Computed properties of Ti2MnB6 (R-3m)

This crystal was modelled from MnB2 (P6/mmm) by replacing 66.7% of the Mn by Ti in an ordered pattern.

Structure relaxed by PBE in the program VASP. Relaxed separately: the machine-learned potential MACE-MPA-0 and r2SCAN+rVV10 (our DFT code).

Computing times, on virtual CPUs of a shared Intel Xeon (Granite Rapids) server
Method | k-points | One run
PBE (VASP) | 7×7×7 | not given
r2SCAN+rVV10 (our DFT code) | 7×7×7 | 2.2 min on 1 CPU
HSEsol (our DFT code) | 4×4×4 | 2.9 min on 1 CPU
MACE-MPA-0 | n/a | under 1 s on 1 CPU
One run is the wall time to compute the 9-atom cell from scratch, at fixed geometry with those k-points, plus any analysis of its bands, orbitals and charges, which differs between methods.

The density of states is a broadened average over interpolated bands, and can be 20% or more from the value at the Fermi level itself. The formation energy's elemental references include antiferromagnetic fcc Mn. Bulk Ti2MnB6 was computed with parallel spins. At its relaxed geometry under PBE, the lower of two antiparallel starts ends within 15 meV per magnetic atom, so the true order is left open.

The crystal is trigonal (R-3m). Its primitive cell in POSCAR format:
Ti2MnB6
1.0
3.1868 0 3.0113
3.1868 -2.6079 -1.5057
3.1868 2.6079 -1.5057
B Ti Mn
6 2 1
Direct
0.1692 0.4975 0.8333
0.4975 0.8333 0.1692
0.8333 0.1692 0.4975
0.1692 0.8333 0.4975
0.4975 0.1692 0.8333
0.8333 0.4975 0.1692
0.998 0.998 0.998
0.6687 0.6687 0.6687
0.3333 0.3333 0.3333

At 0 K, PBE in our DFT code finds no imaginary vibration at the zone centre. Its PBE energy of mixing from MnB2 and TiB2 in the P6/mmm structure is +71 meV/atom.

Property | PBE | MACE-MPA-0 | r2SCAN+rVV10
Formation energy (eV/atom) | −0.737 | −0.802 | n/a
Spin moment per atom (μB) | 0.27 | n/a | 0.34
Volume per atom (Å³) | 8.34 | 8.15 | n/a
Bulk modulus (GPa) | n/a | 237 | n/a
Density of states within 0.4 eV of E_F (states/eV per atom) | 0.40 | n/a | 0.32

It has no band gap in PBE, and the states at the Fermi level are mainly Ti d and Mn d.